Orthorhombic Sr2Cr2O5 from first principles

The starting structure is that of Sr2Mn2O5 (Pbam), with Mn replaced by Cr.

Method
VASP relaxed the atoms and the lattice in PBE+U, with PBE PAW potentials (O, Cr_pv, Sr_sv), a 520 eV cutoff, Gaussian smearing of 0.05 eV, U = 3.7 eV on Cr d and 4×2×6 k-points along the computed cell's own vectors. r2SCAN was run once at that geometry, with no U, from the same starting spins. Its potential for Cr has the 3p shell in the core. The spins are collinear and spin–orbit coupling is left out, so no moment has an orbital part. An atom's moment is the part within a sphere round it, so the atoms' moments needn't add up to the cell's. In a test, such moments on V to Ni lay typically 0.2 to 0.4 μB from measured ordered moments. In a test, a search of spin orders like the one below ended with antiparallel spins for three in four known antiferromagnets, and with parallel ones for seven in eight ferromagnets.

Computing times, on virtual CPUs of a shared Intel Xeon server
Method | k-points | Work | Runs | Total CPU time
PBE+U (VASP) | 4×2×6 | 1 cell of 18 atoms, relaxed | 10 | 2.4 h
r2SCAN (VASP) | 4×2×6 | 1 cell of 18 atoms, fixed geometry | 1 | 34 min
A total includes any relaxation, mostly from another method's geometry, and further runs for band edges, spin states, other properties or references, whose cells and meshes can differ.

The PBE+U formation energy is against the pure elements, each relaxed by the same method but with no U on Cr. It includes the fitted corrections of Wang et al. (2021) that the Materials Project uses: −0.687 eV for each O and −1.999 eV for each Cr. In a test on known compounds, such values lay typically 0.05 eV per atom from measured enthalpies, and over 0.18 in one case of ten. It doesn't show whether the crystal is stable against other compounds.

Structure
The crystal is orthorhombic (Pbam). Its 18-atom cell in extended XYZ format, in Å:
18
Lattice="5.6234 0 0 0 10.7706 0 0 0 3.9678" pbc="T T T"
O 0 5.385 1.984
O 2.812 0 1.984
O 2.479 7.769 1.984
O 3.144 3.002 1.984
O 5.291 8.387 1.984
O 0.332 2.384 1.984
O 4.009 6.558 0
O 1.614 4.213 0
O 4.426 1.172 0
O 1.198 9.598 0
Cr 4.214 6.801 1.984
Cr 1.409 3.969 1.984
Cr 1.403 9.354 1.984
Cr 4.221 1.416 1.984
Sr 3.994 9.377 0
Sr 1.629 1.394 0
Sr 1.183 6.779 0
Sr 4.441 3.991 0

Spin moments in μB, in the same order of atoms:
PBE+U: 0.00 0.00 −0.01 0.01 −0.01 0.01 −0.01 0.01 0.01 −0.01 2.90 −2.90 2.90 −2.90 0.00 0.00 0.00 0.00
r2SCAN: 0.00 0.00 0.01 −0.01 0.01 −0.01 0.01 −0.01 −0.01 0.01 2.82 −2.82 2.82 −2.82 0.00 0.00 0.00 0.00

Results
Property | Method and value
Net spin moment of the 18-atom cell | PBE+U gives 0.00 μB, r2SCAN gives 0.00 μB
Formation energy | PBE+U gives −2.646 eV/atom
Volume | PBE+U gives 13.35 Å³ per atom

In PBE+U the state given has antiparallel spins that cancel, and a gap at the computed k-points. Its spins started with sizes of 4 μB on Cr. The crystal was first relaxed from a start with parallel spins, and two other patterns of signs were then tried at that geometry. The lower lay 17 meV per atom of Cr below the first state, so it was relaxed in its turn and is the one given. The first had parallel spins, with a net moment of 12.00 μB for this cell. An order that wasn't tried may lie lower. The relaxation kept the symmetry of the atoms and their starting spins. Any distortions of under 0.02 Å were then averaged out.